Magnetic moments of SmFe2Ni3P3 (Cmcm)

The starting structure is that of SrNi5As3 (Cmcm), with Sr replaced by Sm, the Ni on one of its sites replaced by Fe, and As replaced by P.

Method
VASP relaxed the atoms and the lattice in PBE, with PBE PAW potentials (P, Fe_pv, Ni_pv, Sm_3), a 520 eV cutoff, Gaussian smearing of 0.1 eV and 8×8×3 k-points along the computed cell's own vectors. The spins are collinear and spin–orbit coupling is left out, so no moment has an orbital part. An atom's moment is the part within a sphere round it, so the atoms' moments needn't add up to the cell's. In a test, such moments on V to Ni lay typically 0.2 to 0.4 μB from measured ordered moments. In a test, a search of spin orders like the one below ended with antiparallel spins for three in four known antiferromagnets, and with parallel ones for seven in eight ferromagnets.

Computing times, on virtual CPUs of a shared server
Method | k-points | Work | Runs | Total CPU time
PBE (VASP) | 8×8×3 | 1 cell of 18 atoms, relaxed | 8 | 9.5 h
A total includes any relaxation, mostly from another method's geometry, and further runs for band edges, spin states, other properties or references, whose cells and meshes can differ.

The 4f electrons of Sm are frozen in the core, as in Sm³⁺, so no computed moment includes theirs. By Hund's rules the free ion has 0.71 μB, from spin and orbit together, and a crystal's field can lower that. The PBE formation energy is against the pure elements, each relaxed by the same method, and has no fitted corrections. In a test on known compounds, such values lay typically 0.05 eV per atom from measured enthalpies, and over 0.18 in one case of ten. It doesn't show whether the crystal is stable against other compounds.

Structure
The crystal is orthorhombic (Cmcm). Its 18-atom cell in JSON:
{"lattice_angstrom": [[1.833, -5.7671, 0.0], [1.833, 5.7671, 0.0], [0.0, 0.0, 11.3242]], "species": ["P", "P", "P", "P", "P", "P", "Fe", "Fe", "Fe", "Fe", "Ni", "Ni", "Ni", "Ni", "Ni", "Ni", "Sm", "Sm"], "fractional": [[0.6157, 0.3843, 0.9582], [0.1125, 0.8875, 0.25], [0.6157, 0.3843, 0.5418], [0.3843, 0.6157, 0.4582], [0.8875, 0.1125, 0.75], [0.3843, 0.6157, 0.0418], [0.5519, 0.4481, 0.1458], [0.4481, 0.5519, 0.8542], [0.4481, 0.5519, 0.6458], [0.5519, 0.4481, 0.3542], [0.2003, 0.7997, 0.4294], [0.7997, 0.2003, 0.9294], [0.0, 0.0, 0.5], [0.0, 0.0, 0.0], [0.2003, 0.7997, 0.0706], [0.7997, 0.2003, 0.5706], [0.1616, 0.8384, 0.75], [0.8384, 0.1616, 0.25]]}

Spin moments in μB, without the 4f electrons of Sm, in the same order of atoms:
PBE: 0.00 −0.03 0.00 0.00 0.03 0.00 1.40 −1.40 −1.40 1.40 0.11 −0.11 0.00 0.00 0.11 −0.11 0.04 −0.04

Results
Net spin moment of the 18-atom cell, without the 4f electrons of Sm: PBE gives 0.00 μB
Formation energy: PBE gives −0.752 eV/atom
Volume: PBE gives 13.30 Å³ per atom

In PBE the state given has antiparallel spins that cancel, and no gap or one of under 0.1 eV. Its spins started with sizes of 3 μB on Fe. The crystal was first relaxed from a start with parallel spins, and two other patterns of signs were then tried at that geometry. The lower lay 29 meV per atom of Fe below the first state, so it was relaxed in its turn and is the one given. The first had parallel spins, with a net moment of 5.56 μB for this cell. An order that wasn't tried may lie lower. The relaxation kept the symmetry of the atoms and their starting spins. Any distortions of under 0.02 Å were then averaged out.